TiCoC2 (P4/nmm)

TiCoC2 was derived from ScCoC2 (P4/nmm) by replacing Sc by Ti.

Structure relaxed by r2SCAN in the program VASP. Relaxed separately: the machine-learned potential MACE-MPA-0.

Computing times, on virtual CPUs of a shared AMD EPYC server
Method | k-points | One run
r2SCAN (VASP) | 12×12×6 | 2.9 min on 6 CPUs
revTPSS (VASP) | 12×12×6 | 12 min on 2 CPUs
MACE-MPA-0 | n/a | under 1 s on 1 CPU
One run is the wall time to compute the 8-atom cell from scratch, at fixed geometry with those k-points, plus any analysis of its bands, orbitals and charges, which differs between methods.

The properties listed below are for a state with no moment on Co. The formation energy's elemental references include diamond-cubic C. Optical values are for the mean permittivity over polarisations, from direct transitions, broadened by 0.1 eV or more, and lack excitons, local fields and phonons. They have a k-mesh of their own (20×20×10), which can leave them a few per cent off. Free electrons have Gaussian fillings of 0.2 eV here, and an assumed damping of 0.1 eV. In tests on known metals, the reflectance of orange or red light was typically 5 points off, but up to 30 in coloured ones such as copper and gold. In tests on known crystals, the index and extinction at 193 nm were typically 0.1 off, and at times 0.6. The density of states is a broadened average over interpolated bands, and can be 20% or more from the value at the Fermi level itself.

{"space_group": "P4/nmm (No. 129, origin choice 1)", "abc_angstrom": [3.246, 3.246, 7.001], "angles": [90, 90, 90], "sites": [["C", "2c", 0, 0.5, 0.358], ["C", "2c", 0, 0.5, 0.155], ["Ti", "2c", 0.5, 0, 0.3546], ["Co", "2a", 0, 0, 0]]}

Formation energy (eV/atom): r2SCAN gives −0.260, MACE-MPA-0 gives −0.272
Volume per atom (Å³): r2SCAN gives 9.22, MACE-MPA-0 gives 9.34
Reflectance at 589 nm (%): r2SCAN gives 54.4
Refractive index at 589 nm: r2SCAN gives 4.21
Extinction coefficient at 193 nm: r2SCAN gives 2.16
Density of states at E_F (states/eV per atom): r2SCAN gives 0.55

It has no band gap in r2SCAN, and the states at the Fermi level are mainly Co d and Ti d.

At 0 K, MACE-MPA-0 finds it unstable against strain.